Relaxed structures: HfZrTi2N4

One point defect at a time was put into HfZrTi2N4: N vacancy (next to 4 Hf and 2 Ti); Hf vacancy. The perfect cell has 32 atoms. Its lattice was held, and the atoms relaxed.

HfZrTi2N4 (P4/mmm), relaxed in r2SCAN+SOC:
{"group": "P4/mmm", "cell": {"a": 3.129, "c": 8.816}, "sites": [["Hf", "1a", 0, 0, 0], ["N", "1c", 0.5, 0.5, 0], ["N", "1d", 0.5, 0.5, 0.5], ["N", "2g", 0, 0, 0.2474], ["Ti", "2h", 0.5, 0.5, 0.2515], ["Zr", "1b", 0, 0, 0.5]]}

A neutral N vacancy (next to 4 Hf and 2 Ti) in HfZrTi2N4 (P4/mmm), 32-atom cell, relaxed in r2SCAN:
{"group": "I4/mmm", "cell": {"a": 6.259, "c": 17.64}, "sites": [["Hf", "8h", 0.2484, 0.2484, 0], ["N", "2a", 0, 0, 0], ["N", "4c", 0, 0.5, 0], ["N", "4d", 0, 0.5, 0.25], ["N", "4e", 0, 0, 0.2498], ["N", "16m", 0.2495, 0.2495, 0.1242], ["Ti", "4e", 0, 0, 0.1244], ["Ti", "4e", 0, 0, 0.3729], ["Ti", "8g", 0, 0.5, 0.1226], ["Zr", "8f", 0.25, 0.25, 0.25]]}

A neutral N vacancy (next to 4 Hf and 2 Ti) in HfZrTi2N4 (P4/mmm), 32-atom cell, relaxed in PBEsol:
{"group": "I4/mmm", "cell": {"a": 6.219, "c": 17.52}, "sites": [["Hf", "8h", 0.2473, 0.2473, 0], ["N", "2a", 0, 0, 0], ["N", "4c", 0, 0.5, 0], ["N", "4d", 0, 0.5, 0.25], ["N", "4e", 0, 0, 0.2496], ["N", "16m", 0.2495, 0.2495, 0.3758], ["Ti", "4e", 0, 0, 0.1251], ["Ti", "4e", 0, 0, 0.3709], ["Ti", "8g", 0, 0.5, 0.123], ["Zr", "8f", 0.25, 0.25, 0.25]]}

A neutral N vacancy (next to 4 Hf and 2 Ti) in HfZrTi2N4 (P4/mmm), 32-atom cell, relaxed in r2SCAN+SOC:
{"group": "I4/mmm", "cell": {"a": 6.259, "c": 17.632}, "sites": [["Hf", "8h", 0.2485, 0.2485, 0], ["N", "2a", 0, 0, 0], ["N", "4c", 0, 0.5, 0], ["N", "4d", 0, 0.5, 0.25], ["N", "4e", 0, 0, 0.2498], ["N", "16m", 0.2495, 0.2495, 0.1242], ["Ti", "4e", 0, 0, 0.1244], ["Ti", "4e", 0, 0, 0.3728], ["Ti", "8g", 0, 0.5, 0.1225], ["Zr", "8f", 0.25, 0.25, 0.25]]}

A neutral Hf vacancy in HfZrTi2N4 (P4/mmm), 32-atom cell, relaxed in r2SCAN:
{"group": "I4/mmm", "cell": {"a": 6.259, "c": 17.64}, "sites": [["Hf", "2b", 0, 0, 0.5], ["Hf", "4c", 0, 0.5, 0], ["N", "4e", 0, 0, 0.1249], ["N", "4e", 0, 0, 0.378], ["N", "8f", 0.25, 0.25, 0.25], ["N", "8g", 0, 0.5, 0.1235], ["N", "8h", 0.2449, 0.2449, 0.5], ["Ti", "16m", 0.2359, 0.2359, 0.1197], ["Zr", "4d", 0, 0.5, 0.25], ["Zr", "4e", 0, 0, 0.2552]]}

A neutral Hf vacancy in HfZrTi2N4 (P4/mmm), 32-atom cell, relaxed in PBEsol:
{"group": "I4/mmm", "cell": {"a": 6.219, "c": 17.52}, "sites": [["Hf", "2b", 0, 0, 0.5], ["Hf", "4c", 0, 0.5, 0], ["N", "4e", 0, 0, 0.1241], ["N", "4e", 0, 0, 0.3778], ["N", "8f", 0.25, 0.25, 0.25], ["N", "8g", 0, 0.5, 0.1237], ["N", "8h", 0.2463, 0.2463, 0.5], ["Ti", "16m", 0.2382, 0.2382, 0.1202], ["Zr", "4d", 0, 0.5, 0.25], ["Zr", "4e", 0, 0, 0.2541]]}

A neutral Hf vacancy in HfZrTi2N4 (P4/mmm), 32-atom cell, relaxed in r2SCAN+SOC:
{"group": "I4/mmm", "cell": {"a": 6.259, "c": 17.632}, "sites": [["Hf", "2b", 0, 0, 0.5], ["Hf", "4c", 0, 0.5, 0], ["N", "4e", 0, 0, 0.1249], ["N", "4e", 0, 0, 0.378], ["N", "8f", 0.25, 0.25, 0.25], ["N", "8g", 0, 0.5, 0.1234], ["N", "8h", 0.2448, 0.2448, 0.5], ["Ti", "16m", 0.2359, 0.2359, 0.1198], ["Zr", "4d", 0, 0.5, 0.25], ["Zr", "4e", 0, 0, 0.2552]]}
